Relaxed structures: SrSi6N8

In SrSi6N8, every Sr atom was replaced by Ca or Ba. Each began in the structure of SrSi6N8, and the atoms and the lattice relaxed within its symmetry.

BaSi6N8 (Imm2), relaxed in PBEsol (VASP):
{"group": "Imm2", "cell": {"a": 7.936, "b": 9.364, "c": 4.838}, "sites": [["Ba", "2b", 0, 0.5, 0.1611], ["N", "4c", 0.2129, 0.5, 0.7088], ["N", "4d", 0, 0.1832, 0.2964], ["N", "8e", 0.1806, 0.2001, 0.7948], ["Si", "4d", 0, 0.1276, 0.6417], ["Si", "8e", 0.2017, 0.1606, 0.1477]]}
